Cubic La6YSe8 from first principles

The starting structure is a calculated one from the Alexandria database (agm006047789).

We optimised the atoms and lattice with plane-wave PBEsol in our DFT code, keeping the symmetry. For comparison we relaxed it with the hybrid HSE06 (our DFT code) and the machine-learned potential PET-OMat-S.

Computing times, on virtual CPUs of a shared AMD EPYC server
Method | k-points | One run
PBEsol (our DFT code) | 4×4×4 | 30 s on 1 CPU
MS-PBEl (VASP) | 4×4×4 | not given
r2SCAN (our DFT code) | 4×4×4 | 30 s on 1 CPU
HSE06 (our DFT code) | 4×4×4 | 67 s on 8 CPUs
PET-OMat-S | n/a | under 1 s on 1 CPU
One run is the wall time to compute the 15-atom cell from scratch, at fixed geometry with those k-points, plus any analysis of its bands, orbitals and charges, which differs between methods.

HSE06 tends to make a metal's bands too wide and its moments too large, so a GGA is often nearer to measurement. The density of states is a broadened average over interpolated bands, and can be 20% or more from the value at the Fermi level itself.

Formation energy (eV/atom): PBEsol gives −2.003, HSE06 gives −2.215, PET-OMat-S gives −1.996
Volume per atom (Å³): PBEsol gives 28.61, HSE06 gives 29.51, PET-OMat-S gives 29.81
Bulk modulus (GPa): PBEsol gives 66, HSE06 gives 64, PET-OMat-S gives 58
Density of states within 0.4 eV of E_F (states/eV per atom): PBEsol gives 0.51, HSE06 gives 0.39
Shear modulus (GPa): PBEsol gives 35, HSE06 gives 36, PET-OMat-S gives 30
Debye temperature from elasticity (K): PBEsol gives 260, HSE06 gives 265, PET-OMat-S gives 242

It has no band gap in PBEsol. It has none in HSE06 either.

At 0 K, PBEsol finds no imaginary vibration at the zone centre.

The crystal is cubic (Fm-3m). Its primitive cell in fractional coordinates:
a, b, c = 8.467, 8.467, 8.467 Å; α, β, γ = 60°, 60°, 60°
Se 0.25 0.25 0.25
Se 0.75 0.75 0.75
Se 0.7583 0.2417 0.2417
Se 0.2417 0.7583 0.7583
Se 0.2417 0.7583 0.2417
Se 0.7583 0.2417 0.7583
Se 0.2417 0.2417 0.7583
Se 0.7583 0.7583 0.2417
Y 0 0 0
La 0.5 0 0
La 0.5 0 0.5
La 0 0.5 0.5
La 0 0.5 0
La 0.5 0.5 0
La 0 0 0.5